BaSrCuO2Se (I4/mmm)

BaSrCuO2Se was modelled from Ba2CuO2Se (P4/mmm) by replacing 50% of the Ba by Sr in an ordered pattern.

The geometry is from r2SCAN (our DFT code, 500 eV cutoff) under symmetry constraints. Values from the hybrid HSE06 (our DFT code), PBEsol (our DFT code) and the machine-learned potential SevenNet-0 follow a separate relaxation.

Computing times, on virtual CPUs of a shared AMD EPYC server
Method | k-points | One run
r2SCAN (our DFT code) | 6×6×6 | 71 s on 1 CPU
r2SCAN (VASP) | 6×6×6 | not given
PBEsol (our DFT code) | 6×6×6 | 42 s on 1 CPU
OFR2 (VASP) | 6×6×6 | not given
r2SCAN+rVV10 (our DFT code) | 6×6×6 | 46 s on 1 CPU
HSE06 (our DFT code) | 6×6×6 | 58 s on 8 CPUs
SevenNet-0 | n/a | under 1 s on 1 CPU
PBEsol+DMFT (w2dynamics) | 6×6×6 | not given
One run is the wall time to compute the 12-atom cell from scratch, at fixed geometry with those k-points, plus any analysis of its bands, orbitals and charges, which differs between methods. DMFT's k-points and times are for primitive cells, which can have fewer atoms, and one run covers its bands and all the iterations of its loop.

HSE06 tends to make a metal's bands too wide and its moments too large, so a GGA is often nearer to measurement. The density of states is a broadened average over interpolated bands, and can be 20% or more from the value at the Fermi level itself.

The crystal is tetragonal, I4/mmm (No. 139), with a = 5.615 Å, c = 14.483 Å. Its sites are O 8f (1/4, 1/4, 1/4); Cu 4d (0, 1/2, 1/4); Se 4c (0, 1/2, 0); Sr 4e (0, 0, 0.1336); Ba 4e (0, 0, 0.3776).

Property | r2SCAN | HSE06 | PBEsol | SevenNet-0
Formation energy (eV/atom) | −2.031 | −1.830 | −1.854 | −1.805
Volume per atom (Å³) | 19.02 | 18.98 | 18.48 | 19.72
Bulk modulus (GPa) | n/a | n/a | 69 | 61
Density of states within 0.4 eV of E_F (states/eV per atom) | 0.32 | 0.22 | 0.35 | n/a
Shear modulus (GPa) | n/a | n/a | 39 | 31
Debye temperature from elasticity (K) | n/a | n/a | 320 | 287

It has no band gap in r2SCAN, and the states at the Fermi level are mainly Se p and Cu d. It has none in HSE06 either. Dynamical mean-field theory (PBEsol+DMFT in w2dynamics; U = 9.4 eV and J = 0.98 eV on Cu d; a static U of 8 eV on O p and 3 eV on Se p) describes the paramagnet at 600 K. Such results depend on U and J, and some true Mott insulators stay metals. The paramagnet is a Fermi liquid. It has a mass enhancement of 1.0 and no large unscreened d moment.

At 0 K, r2SCAN finds no imaginary vibration at the zone centre, though SevenNet-0 finds a vibration that is very soft or unstable. Its r2SCAN energy of mixing from Ba2CuO2Se and Sr2CuO2Se in the P4/mmm structure is +16 meV/atom.